LaPdGa (P-62m)

The starting structure is a calculated one from the Alexandria database (agm002151608).

r2SCAN: meta-GGA DFT (our DFT code), gave the structure
HSE06: hybrid DFT (our DFT code), at the r2SCAN geometry
PBEsol: plane-wave DFT (our DFT code), relaxed for itself
PET-OMat-S: machine-learned potential, relaxed for itself

Computing times, on virtual CPUs of a shared Intel Xeon server
Method | k-points | One run
r2SCAN (our DFT code) | 5×5×8 | 2 min on 1 CPU
r2SCAN (VASP) | 5×5×8 | not given
PBEsol (our DFT code) | 5×5×8 | 87 s on 1 CPU
r2SCAN+rVV10+SOC (our DFT code) | 5×5×8 | 3.3 min on 2 CPUs
MS-B86bl (VASP) | 5×5×8 | not given
HSE06 (our DFT code) | 5×5×8 | 1.9 min on 8 CPUs
PET-OMat-S | n/a | under 1 s on 1 CPU
One run is the wall time to compute the 9-atom cell from scratch, at fixed geometry with those k-points, plus any analysis of its bands, orbitals and charges, which differs between methods.

HSE06 tends to make a metal's bands too wide and its moments too large, so a GGA is often nearer to measurement. The density of states is a broadened average over interpolated bands, and can be 20% or more from the value at the Fermi level itself.

The crystal is hexagonal (P-62m). Its primitive cell in POSCAR format:
LaPdGa
1.0
7.3018 0 0
-3.6509 6.3236 0
0 0 4.23
Ga Pd La
3 3 3
Direct
0 0.227 0.5
0.227 0 0.5
0.773 0.773 0.5
0 0 0
0.6667 0.3333 0.5
0.3333 0.6667 0.5
0 0.5814 0
0.5814 0 0
0.4186 0.4186 0

At 0 K, PBEsol finds no imaginary vibration at the zone centre.

Formation energy (eV/atom): r2SCAN gives −0.881, PBEsol gives −0.842, PET-OMat-S gives −0.845
Volume per atom (Å³): r2SCAN gives 21.70, PBEsol gives 20.90, PET-OMat-S gives 22.16
Bulk modulus (GPa): PBEsol gives 89, PET-OMat-S gives 72
Density of states at E_F (states/eV per atom): r2SCAN gives 0.63, HSE06 gives 0.55, PBEsol gives 0.66
Shear modulus (GPa): PBEsol gives 34, PET-OMat-S gives 21
Debye temperature from elasticity (K): PBEsol gives 245, PET-OMat-S gives 196
Highest phonon at Γ (cm⁻¹): PBEsol gives 188, PET-OMat-S gives 168

It has no band gap in r2SCAN. It has none in HSE06 either.